Relaxed structures: BiScTe3

In BiScTe3, a fraction x of the Bi atoms was replaced by In. Every composition used one cell of 10 atoms with 2 of these sites, and the atoms and the lattice relaxed.

BiScTe3 (Cm), relaxed in PBE+D3(BJ):
{"group": "Cm", "cell": {"a": 7.283, "b": 4.208, "c": 10.379, "beta": 103.51}, "sites": [["Bi", "2a", 0.3995, 0, 0.1982], ["Sc", "2a", 0.1007, 0.5, 0.8023], ["Te", "2a", 0.2168, 0, 0.6507], ["Te", "2a", 0.2912, 0.5, 0.3733], ["Te", "2a", 0.4918, 0.5, 0.9755]]}
